Crystal record: Au2Mn2AsSb (P4mm)

This crystal was modelled from Cu2Mn2AsSb (P4mm; itself made from Cu2As by substitution) by replacing Cu by Au.

Method
VASP relaxed the cell in PBEsol, with PBE PAW potentials (Mn_pv, As, Sb, Au), a 500 eV cutoff, Gaussian smearing of 0.1 eV. That geometry also served for r2SCAN (VASP). A copy was also relaxed with the machine-learned potential PET-OMat-S.

Computing times, on virtual CPUs of a shared server
Method | k-points | One run
PBEsol (VASP) | 9×9×5 | 2.7 min on 1 CPU
r2SCAN (VASP) | 9×9×5 | 14 min on 2 CPUs
PET-OMat-S | n/a | under 1 s on 1 CPU
One run is the wall time to compute the 6-atom cell from scratch, at fixed geometry with those k-points, plus any analysis of its bands, orbitals and charges, which differs between methods.

The density of states is a broadened average over interpolated bands, and can be 20% or more from the value at the Fermi level itself. The formation energy's elemental references include antiferromagnetic fcc Mn. Bulk Au2Mn2AsSb was computed with one antiparallel order, which can lower its symmetry. At its relaxed geometry under PBEsol, the parallel order ends about 30 meV per magnetic atom higher, and no other order was tried.

Structure
data_Au2Mn2AsSb
_symmetry_space_group_name_H-M 'P4mm'
_symmetry_Int_Tables_number 99
_cell_length_a 3.747
_cell_length_b 3.747
_cell_length_c 7.545
_cell_angle_alpha 90
_cell_angle_beta 90
_cell_angle_gamma 90
loop_
_atom_site_label
_atom_site_fract_x
_atom_site_fract_y
_atom_site_fract_z
Mn1 0.5 0.5 0.721
Mn2 0 0 0.2745
Au1 0 0.5 0.9999
As1 0.5 0.5 0.3748
Sb1 0 0 0.63

Properties
Method | Formation energy (eV/atom) | Spin moment per atom (μB) | Volume per atom (Å³) | Density of states at E_F (states/eV per atom)
PBEsol | 0.108 | 0.05 | 17.65 | 0.52
PET-OMat-S | 0.054 | n/a | 18.93 | n/a
r2SCAN | n/a | 0.03 | n/a | 0.38

It has no band gap in PBEsol.

Stability
At 0 K, PET-OMat-S finds almost no stiffness against one strain. In PBEsol it is unstable against its elements.